Trigonal LaPd2Sn from first principles

The starting structure is a calculated one from the Alexandria database (agm002350839).

How was it computed?
r2SCAN: meta-GGA DFT (our DFT code), gave the structure
HSE06: hybrid DFT (our DFT code), relaxed for itself

Computing times, on virtual CPUs of a shared AMD EPYC server
Method | k-points | One run
r2SCAN (our DFT code) | 9×9×9 | 32 s on 1 CPU
rSCAN (GPAW) | 9×9×9 | not given
SCAN+rVV10 (VASP) | 9×9×9 | not given
HSE06 (our DFT code) | 7×7×7 | 30 s on 4 CPUs
One run is the wall time to compute the 4-atom cell from scratch, at fixed geometry with those k-points, plus any analysis of its bands, orbitals and charges, which differs between methods.

The plasma energy is the unscreened one, from the bands' slopes on the Fermi surface, which was sampled on a fine grid of its own, and not on the k-mesh. It is not the plasmon's energy, which is shifted by transitions between bands. Among metals that have been measured, Drude fits to optical data mostly come within 10% of such values for simple and noble metals. They are up to about 40% lower for transition metals and their compounds, and lower still for strongly correlated ones. The mean over directions is a root mean square, and can be far from the value in any one direction: here the values in the basal plane and along c differ by a factor of up to 1.5. The product ρλ of resistivity and mean free path follows from the Fermi surface alone, which was sampled on a fine grid of its own, and not on the k-mesh. It assumes one mean free path λ for all electrons, and gives neither ρ nor λ by itself. The smaller it is, the less resistivity a thin film's or wire's surfaces add. As a guide to real films it is rough: among metals that have been measured, fits to resistivity against thickness match it for some, and are larger for most, at times tenfold. The mean over directions is a harmonic one, and can be far from the value in any one direction: here the values in the basal plane and along c differ by a factor of up to 1.8. HSE06 tends to make a metal's bands too wide and its moments too large, so a GGA is often nearer to measurement.

Where are the atoms?
Trigonal, R-3m (No. 166, hexagonal axes), with a = 4.649 Å, c = 14.426 Å
Pd 6c (0, 0, 0.2089)
Sn 3b (0, 0, 1/2)
La 3a (0, 0, 0)

What does the calculation predict?
Formation energy (eV/atom): r2SCAN gives −0.864, HSE06 gives −1.009
Volume per atom (Å³): r2SCAN gives 22.50, HSE06 gives 22.31
Drude plasma energy (mean over directions), in eV: r2SCAN gives 5.19
Resistivity times mean free path, ρλ (mean over directions), in 10⁻¹⁶ Ω m²: r2SCAN gives 11.8

It has no band gap in r2SCAN. It has none in HSE06 either.

What is known of its stability?
At 0 K, PBEsol in our DFT code finds an imaginary vibration in a supercell of 256 atoms, which may only come from too few k-points, though HSE06 finds no imaginary vibration at the zone centre.